Relaxed structures: NbMoAs4

Shear strain was applied to NbMoAs4 between [010] and [001]. The strain is the decrease of the right angle between them, in hundredths of a radian. Indices refer to the conventional cell of the ordered crystal (P2/m). Only the atoms relaxed in the strained cells.

NbMoAs4 (P2/m), relaxed in PBEsol:
{"group": "P2/m", "cell": {"a": 7.739, "b": 3.314, "c": 8.647, "beta": 112.07}, "sites": [["As", "2m", 0.2942, 0, 0.3986], ["As", "2m", 0.383, 0, 0.8582], ["As", "2n", 0.1114, 0.5, 0.6461], ["As", "2n", 0.2011, 0.5, 0.0915], ["Mo", "2m", 0.0436, 0, 0.8456], ["Nb", "2n", 0.457, 0.5, 0.6566]]}

NbMoAs4 (P2/m), relaxed in HSE06:
{"group": "P2/m", "cell": {"a": 7.758, "b": 3.328, "c": 8.613, "beta": 112.01}, "sites": [["As", "2m", 0.2957, 0, 0.3979], ["As", "2m", 0.3833, 0, 0.8595], ["As", "2n", 0.1111, 0.5, 0.6446], ["As", "2n", 0.1985, 0.5, 0.089], ["Mo", "2m", 0.044, 0, 0.844], ["Nb", "2n", 0.4576, 0.5, 0.6578]]}

NbMoAs4 (P2/m), relaxed in HSE12s:
{"group": "P2/m", "cell": {"a": 7.743, "b": 3.325, "c": 8.595, "beta": 112.02}, "sites": [["As", "2m", 0.2957, 0, 0.3979], ["As", "2m", 0.383, 0, 0.8597], ["As", "2n", 0.111, 0.5, 0.6446], ["As", "2n", 0.1977, 0.5, 0.0892], ["Mo", "2m", 0.0437, 0, 0.8438], ["Nb", "2n", 0.4575, 0.5, 0.6578]]}

NbMoAs4 (P2/m), +0.75% shear strain between [010] and [001], relaxed in r2SCAN:
{"group": "P-1", "cell": {"a": 3.376, "b": 7.784, "c": 8.67, "alpha": 67.95, "beta": 89.57, "gamma": 89.84}, "sites": [["As", "2i", 0.0003, 0.2971, 0.6007], ["As", "2i", 0.0023, 0.3833, 0.1417], ["As", "2i", 0.4984, 0.1109, 0.3542], ["As", "2i", 0.4988, 0.8026, 0.0906], ["Mo", "2i", 0.0004, 0.0429, 0.1552], ["Nb", "2i", 0.4998, 0.5427, 0.6577]]}

NbMoAs4 (P2/m), +0.75% shear strain between [010] and [001], relaxed in PBEsol:
{"group": "P-1", "cell": {"a": 3.314, "b": 7.739, "c": 8.646, "alpha": 67.93, "beta": 89.57, "gamma": 89.84}, "sites": [["As", "2i", 0.0003, 0.2942, 0.6015], ["As", "2i", 0.0025, 0.383, 0.1418], ["As", "2i", 0.4981, 0.1114, 0.3539], ["As", "2i", 0.4987, 0.7989, 0.0915], ["Mo", "2i", 0.0004, 0.0436, 0.1544], ["Nb", "2i", 0.4996, 0.543, 0.6566]]}

NbMoAs4 (P2/m), +0.75% shear strain between [010] and [001], relaxed in HSE06:
{"group": "P-1", "cell": {"a": 3.328, "b": 7.758, "c": 8.618, "alpha": 67.98, "beta": 89.57, "gamma": 89.84}, "sites": [["As", "2i", 0.0005, 0.2956, 0.6022], ["As", "2i", 0.0024, 0.3833, 0.1405], ["As", "2i", 0.4979, 0.8014, 0.089], ["As", "2i", 0.4986, 0.111, 0.3553], ["Mo", "2i", 0.0011, 0.0441, 0.156], ["Nb", "2i", 0.4997, 0.5425, 0.6577]]}

NbMoAs4 (P2/m), +0.75% shear strain between [010] and [001], relaxed in HSE12s:
{"group": "P-1", "cell": {"a": 3.325, "b": 7.744, "c": 8.599, "alpha": 67.98, "beta": 89.57, "gamma": 89.84}, "sites": [["As", "2i", 0.0005, 0.2956, 0.6022], ["As", "2i", 0.0023, 0.383, 0.1403], ["As", "2i", 0.4981, 0.8023, 0.0892], ["As", "2i", 0.4986, 0.1109, 0.3554], ["Mo", "2i", 0.0011, 0.0438, 0.1562], ["Nb", "2i", 0.4997, 0.5425, 0.6578]]}

NbMoAs4 (P2/m), +1.5% shear strain between [010] and [001], relaxed in r2SCAN:
{"group": "P-1", "cell": {"a": 3.376, "b": 7.784, "c": 8.67, "alpha": 67.95, "beta": 89.14, "gamma": 89.68}, "sites": [["As", "2i", 0.0006, 0.2971, 0.6008], ["As", "2i", 0.0046, 0.3833, 0.1417], ["As", "2i", 0.4967, 0.1109, 0.3542], ["As", "2i", 0.4976, 0.8026, 0.0906], ["Mo", "2i", 0.0007, 0.0429, 0.1552], ["Nb", "2i", 0.4995, 0.5426, 0.6577]]}

NbMoAs4 (P2/m), +1.5% shear strain between [010] and [001], relaxed in PBEsol:
{"group": "P-1", "cell": {"a": 3.314, "b": 7.739, "c": 8.647, "alpha": 67.93, "beta": 89.14, "gamma": 89.68}, "sites": [["As", "2i", 0.0006, 0.2942, 0.6015], ["As", "2i", 0.0051, 0.383, 0.1417], ["As", "2i", 0.4963, 0.1114, 0.3539], ["As", "2i", 0.4975, 0.7988, 0.0914], ["Mo", "2i", 0.0007, 0.0435, 0.1544], ["Nb", "2i", 0.4993, 0.543, 0.6566]]}

NbMoAs4 (P2/m), +1.5% shear strain between [010] and [001], relaxed in HSE06:
{"group": "P-1", "cell": {"a": 3.328, "b": 7.758, "c": 8.618, "alpha": 67.98, "beta": 89.14, "gamma": 89.68}, "sites": [["As", "2i", 0.0011, 0.2956, 0.6023], ["As", "2i", 0.0048, 0.3833, 0.1404], ["As", "2i", 0.4958, 0.8013, 0.0889], ["As", "2i", 0.4972, 0.111, 0.3553], ["Mo", "2i", 0.0022, 0.0441, 0.156], ["Nb", "2i", 0.4994, 0.5425, 0.6577]]}

NbMoAs4 (P2/m), +1.5% shear strain between [010] and [001], relaxed in HSE12s:
{"group": "P-1", "cell": {"a": 3.325, "b": 7.744, "c": 8.599, "alpha": 67.98, "beta": 89.14, "gamma": 89.68}, "sites": [["As", "2i", 0.001, 0.2956, 0.6023], ["As", "2i", 0.0046, 0.383, 0.1403], ["As", "2i", 0.4961, 0.8022, 0.0891], ["As", "2i", 0.4972, 0.1109, 0.3554], ["Mo", "2i", 0.0022, 0.0438, 0.1562], ["Nb", "2i", 0.4995, 0.5425, 0.6578]]}

NbMoAs4 (P2/m), +2.25% shear strain between [010] and [001], relaxed in r2SCAN:
{"group": "P-1", "cell": {"a": 3.376, "b": 7.784, "c": 8.67, "alpha": 67.95, "beta": 88.71, "gamma": 89.52}, "sites": [["As", "2i", 0.0009, 0.2971, 0.6008], ["As", "2i", 0.0069, 0.3834, 0.1417], ["As", "2i", 0.4951, 0.1109, 0.3542], ["As", "2i", 0.4963, 0.8025, 0.0905], ["Mo", "2i", 0.0011, 0.043, 0.1552], ["Nb", "2i", 0.4993, 0.5426, 0.6577]]}

NbMoAs4 (P2/m), +2.25% shear strain between [010] and [001], relaxed in PBEsol:
{"group": "P-1", "cell": {"a": 3.314, "b": 7.739, "c": 8.647, "alpha": 67.93, "beta": 88.71, "gamma": 89.52}, "sites": [["As", "2i", 0.0009, 0.2942, 0.6016], ["As", "2i", 0.0075, 0.383, 0.1417], ["As", "2i", 0.4943, 0.1114, 0.3539], ["As", "2i", 0.4963, 0.7988, 0.0914], ["Mo", "2i", 0.001, 0.0435, 0.1544], ["Nb", "2i", 0.499, 0.543, 0.6566]]}

NbMoAs4 (P2/m), +2.25% shear strain between [010] and [001], relaxed in HSE06:
{"group": "P-1", "cell": {"a": 3.328, "b": 7.758, "c": 8.618, "alpha": 67.98, "beta": 88.71, "gamma": 89.52}, "sites": [["As", "2i", 0.0016, 0.2956, 0.6024], ["As", "2i", 0.0071, 0.3833, 0.1404], ["As", "2i", 0.4936, 0.8012, 0.0888], ["As", "2i", 0.4958, 0.1109, 0.3554], ["Mo", "2i", 0.0032, 0.0442, 0.156], ["Nb", "2i", 0.4991, 0.5425, 0.6577]]}

NbMoAs4 (P2/m), +2.25% shear strain between [010] and [001], relaxed in HSE12s:
{"group": "P-1", "cell": {"a": 3.325, "b": 7.744, "c": 8.6, "alpha": 67.98, "beta": 88.71, "gamma": 89.52}, "sites": [["As", "2i", 0.0015, 0.2956, 0.6024], ["As", "2i", 0.0069, 0.383, 0.1402], ["As", "2i", 0.494, 0.802, 0.089], ["As", "2i", 0.4959, 0.1108, 0.3554], ["Mo", "2i", 0.0032, 0.0439, 0.1563], ["Nb", "2i", 0.4992, 0.5425, 0.6578]]}
